Relaxed structures: ZrPt2S3Se3

In ZrPt2S3Se3, every Pt atom was replaced by Ti, Sn or Hf. Each began in the structure of ZrPt2S3Se3, and the atoms and the lattice relaxed within its symmetry.

ZrPt2S3Se3 (P3m1), relaxed in optB88-vdW (CP2K):
{"group": "P3m1", "cell": {"a": 3.7, "c": 16.8}, "sites": [["Pt", "1a", 0, 0, 0.3304], ["Pt", "1a", 0, 0, 0.6669], ["S", "1b", "1/3", "2/3", 0.0926], ["S", "1b", "1/3", "2/3", 0.7395], ["S", "1c", "2/3", "1/3", 0.2578], ["Se", "1b", "1/3", "2/3", 0.4109], ["Se", "1c", "2/3", "1/3", 0.5863], ["Se", "1c", "2/3", "1/3", 0.9082], ["Zr", "1a", 0, 0, 0.0075]]}

ZrTi2S3Se3 (P3m1), relaxed in r2SCAN+D3(BJ) (our DFT code):
{"group": "P3m1", "cell": {"a": 3.567, "c": 17.736}, "sites": [["S", "1b", "1/3", "2/3", 0.0889], ["S", "1b", "1/3", "2/3", 0.7445], ["S", "1c", "2/3", "1/3", 0.2534], ["Se", "1b", "1/3", "2/3", 0.4135], ["Se", "1c", "2/3", "1/3", 0.5844], ["Se", "1c", "2/3", "1/3", 0.9114], ["Ti", "1a", 0, 0, 0.326], ["Ti", "1a", 0, 0, 0.6718], ["Zr", "1a", 0, 0, 0.0063]]}

ZrTi2S3Se3 (P3m1), relaxed in rVV10 (our DFT code):
{"group": "P3m1", "cell": {"a": 3.604, "c": 17.816}, "sites": [["S", "1b", "1/3", "2/3", 0.0898], ["S", "1b", "1/3", "2/3", 0.7454], ["S", "1c", "2/3", "1/3", 0.2523], ["Se", "1b", "1/3", "2/3", 0.4146], ["Se", "1c", "2/3", "1/3", 0.5831], ["Se", "1c", "2/3", "1/3", 0.9103], ["Ti", "1a", 0, 0, 0.325], ["Ti", "1a", 0, 0, 0.6726], ["Zr", "1a", 0, 0, 0.0068]]}

ZrTi2S3Se3 (P3m1), relaxed in HSE06+D3(BJ) (our DFT code):
{"group": "P3m1", "cell": {"a": 3.521, "c": 17.138}, "sites": [["S", "1b", "1/3", "2/3", 0.0917], ["S", "1b", "1/3", "2/3", 0.7471], ["S", "1c", "2/3", "1/3", 0.251], ["Se", "1b", "1/3", "2/3", 0.4161], ["Se", "1c", "2/3", "1/3", 0.5819], ["Se", "1c", "2/3", "1/3", 0.9081], ["Ti", "1a", 0, 0, 0.3264], ["Ti", "1a", 0, 0, 0.6716], ["Zr", "1a", 0, 0, 0.006]]}

ZrTi2S3Se3 (P3m1), relaxed in optB88-vdW (CP2K):
{"group": "P3m1", "cell": {"a": 3.583, "c": 17.957}, "sites": [["S", "1b", "1/3", "2/3", 0.0898], ["S", "1b", "1/3", "2/3", 0.7458], ["S", "1c", "2/3", "1/3", 0.2513], ["Se", "1b", "1/3", "2/3", 0.4122], ["Se", "1c", "2/3", "1/3", 0.5849], ["Se", "1c", "2/3", "1/3", 0.9116], ["Ti", "1a", 0, 0, 0.3236], ["Ti", "1a", 0, 0, 0.6735], ["Zr", "1a", 0, 0, 0.0073]]}

ZrSn2S3Se3 (P3m1), relaxed in r2SCAN+D3(BJ) (our DFT code):
{"group": "P3m1", "cell": {"a": 3.737, "c": 18.18}, "sites": [["S", "1b", "1/3", "2/3", 0.0821], ["S", "1b", "1/3", "2/3", 0.753], ["S", "1c", "2/3", "1/3", 0.2453], ["Se", "1b", "1/3", "2/3", 0.4124], ["Se", "1c", "2/3", "1/3", 0.5858], ["Se", "1c", "2/3", "1/3", 0.9173], ["Sn", "1a", 0, 0, 0.3246], ["Sn", "1a", 0, 0, 0.6737], ["Zr", "1a", 0, 0, 0.006]]}

ZrSn2S3Se3 (P3m1), relaxed in rVV10 (our DFT code):
{"group": "P3m1", "cell": {"a": 3.808, "c": 17.962}, "sites": [["S", "1b", "1/3", "2/3", 0.0828], ["S", "1b", "1/3", "2/3", 0.7558], ["S", "1c", "2/3", "1/3", 0.2428], ["Se", "1b", "1/3", "2/3", 0.4164], ["Se", "1c", "2/3", "1/3", 0.5821], ["Se", "1c", "2/3", "1/3", 0.9152], ["Sn", "1a", 0, 0, 0.325], ["Sn", "1a", 0, 0, 0.6735], ["Zr", "1a", 0, 0, 0.0063]]}

ZrSn2S3Se3 (P3m1), relaxed in HSE06+D3(BJ) (our DFT code):
{"group": "P3m1", "cell": {"a": 3.693, "c": 17.485}, "sites": [["S", "1b", "1/3", "2/3", 0.0852], ["S", "1b", "1/3", "2/3", 0.7552], ["S", "1c", "2/3", "1/3", 0.2433], ["Se", "1b", "1/3", "2/3", 0.4159], ["Se", "1c", "2/3", "1/3", 0.5825], ["Se", "1c", "2/3", "1/3", 0.9136], ["Sn", "1a", 0, 0, 0.325], ["Sn", "1a", 0, 0, 0.6734], ["Zr", "1a", 0, 0, 0.0059]]}

ZrSn2S3Se3 (P3m1), relaxed in optB88-vdW (CP2K):
{"group": "P3m1", "cell": {"a": 3.809, "c": 18.051}, "sites": [["S", "1b", "1/3", "2/3", 0.083], ["S", "1b", "1/3", "2/3", 0.7569], ["S", "1c", "2/3", "1/3", 0.2408], ["Se", "1b", "1/3", "2/3", 0.4137], ["Se", "1c", "2/3", "1/3", 0.5839], ["Se", "1c", "2/3", "1/3", 0.917], ["Sn", "1a", 0, 0, 0.323], ["Sn", "1a", 0, 0, 0.6746], ["Zr", "1a", 0, 0, 0.007]]}

ZrHf2S3Se3 (P3m1), relaxed in r2SCAN+D3(BJ) (our DFT code):
{"group": "P3m1", "cell": {"a": 3.702, "c": 18.114}, "sites": [["Hf", "1a", 0, 0, 0.3249], ["Hf", "1a", 0, 0, 0.6729], ["S", "1b", "1/3", "2/3", 0.0837], ["S", "1b", "1/3", "2/3", 0.749], ["S", "1c", "2/3", "1/3", 0.2487], ["Se", "1b", "1/3", "2/3", 0.4132], ["Se", "1c", "2/3", "1/3", 0.5846], ["Se", "1c", "2/3", "1/3", 0.9166], ["Zr", "1a", 0, 0, 0.0064]]}

ZrHf2S3Se3 (P3m1), relaxed in rVV10 (our DFT code):
{"group": "P3m1", "cell": {"a": 3.741, "c": 18.078}, "sites": [["Hf", "1a", 0, 0, 0.3244], ["Hf", "1a", 0, 0, 0.6732], ["S", "1b", "1/3", "2/3", 0.085], ["S", "1b", "1/3", "2/3", 0.7504], ["S", "1c", "2/3", "1/3", 0.2473], ["Se", "1b", "1/3", "2/3", 0.4149], ["Se", "1c", "2/3", "1/3", 0.5827], ["Se", "1c", "2/3", "1/3", 0.9151], ["Zr", "1a", 0, 0, 0.007]]}

ZrHf2S3Se3 (P3m1), relaxed in HSE06+D3(BJ) (our DFT code):
{"group": "P3m1", "cell": {"a": 3.659, "c": 17.467}, "sites": [["Hf", "1a", 0, 0, 0.3252], ["Hf", "1a", 0, 0, 0.6728], ["S", "1b", "1/3", "2/3", 0.0866], ["S", "1b", "1/3", "2/3", 0.7525], ["S", "1c", "2/3", "1/3", 0.2455], ["Se", "1b", "1/3", "2/3", 0.4173], ["Se", "1c", "2/3", "1/3", 0.5807], ["Se", "1c", "2/3", "1/3", 0.9132], ["Zr", "1a", 0, 0, 0.0063]]}

ZrHf2S3Se3 (P3m1), relaxed in optB88-vdW (CP2K):
{"group": "P3m1", "cell": {"a": 3.714, "c": 18.161}, "sites": [["Hf", "1a", 0, 0, 0.3232], ["Hf", "1a", 0, 0, 0.6735], ["S", "1b", "1/3", "2/3", 0.0858], ["S", "1b", "1/3", "2/3", 0.75], ["S", "1c", "2/3", "1/3", 0.2468], ["Se", "1b", "1/3", "2/3", 0.4126], ["Se", "1c", "2/3", "1/3", 0.5841], ["Se", "1c", "2/3", "1/3", 0.9162], ["Zr", "1a", 0, 0, 0.0077]]}

ZrHf2S3Se3 (P3m1), held on the lattice of ZrPt2S3Se3, relaxed in r2SCAN+D3(BJ) (our DFT code):
{"group": "P3m1", "cell": {"a": 3.657, "c": 16.585}, "sites": [["Hf", "1a", 0, 0, 0.3247], ["Hf", "1a", 0, 0, 0.673], ["S", "1b", "1/3", "2/3", 0.0905], ["S", "1b", "1/3", "2/3", 0.7555], ["S", "1c", "2/3", "1/3", 0.2422], ["Se", "1b", "1/3", "2/3", 0.4202], ["Se", "1c", "2/3", "1/3", 0.5775], ["Se", "1c", "2/3", "1/3", 0.9096], ["Zr", "1a", 0, 0, 0.0067]]}

ZrHf2S3Se3 (P3m1), held on the lattice of ZrPt2S3Se3, relaxed in rVV10 (our DFT code):
{"group": "P3m1", "cell": {"a": 3.726, "c": 16.469}, "sites": [["Hf", "1a", 0, 0, 0.3239], ["Hf", "1a", 0, 0, 0.6736], ["S", "1b", "1/3", "2/3", 0.0911], ["S", "1b", "1/3", "2/3", 0.7563], ["S", "1c", "2/3", "1/3", 0.2413], ["Se", "1b", "1/3", "2/3", 0.4211], ["Se", "1c", "2/3", "1/3", 0.5764], ["Se", "1c", "2/3", "1/3", 0.9088], ["Zr", "1a", 0, 0, 0.0074]]}

ZrHf2S3Se3 (P3m1), held on the lattice of ZrPt2S3Se3, relaxed in HSE06+D3(BJ) (our DFT code):
{"group": "P3m1", "cell": {"a": 3.626, "c": 15.686}, "sites": [["Hf", "1a", 0, 0, 0.3243], ["Hf", "1a", 0, 0, 0.6734], ["S", "1b", "1/3", "2/3", 0.0933], ["S", "1b", "1/3", "2/3", 0.7594], ["S", "1c", "2/3", "1/3", 0.2384], ["Se", "1b", "1/3", "2/3", 0.4239], ["Se", "1c", "2/3", "1/3", 0.5738], ["Se", "1c", "2/3", "1/3", 0.9064], ["Zr", "1a", 0, 0, 0.0069]]}

ZrHf2S3Se3 (P3m1), held on the lattice of ZrPt2S3Se3, relaxed in optB88-vdW (CP2K):
{"group": "P3m1", "cell": {"a": 3.7, "c": 16.799}, "sites": [["Hf", "1a", 0, 0, 0.3237], ["Hf", "1a", 0, 0, 0.6735], ["S", "1b", "1/3", "2/3", 0.0907], ["S", "1b", "1/3", "2/3", 0.755], ["S", "1c", "2/3", "1/3", 0.2424], ["Se", "1b", "1/3", "2/3", 0.4189], ["Se", "1c", "2/3", "1/3", 0.5783], ["Se", "1c", "2/3", "1/3", 0.9101], ["Zr", "1a", 0, 0, 0.0074]]}
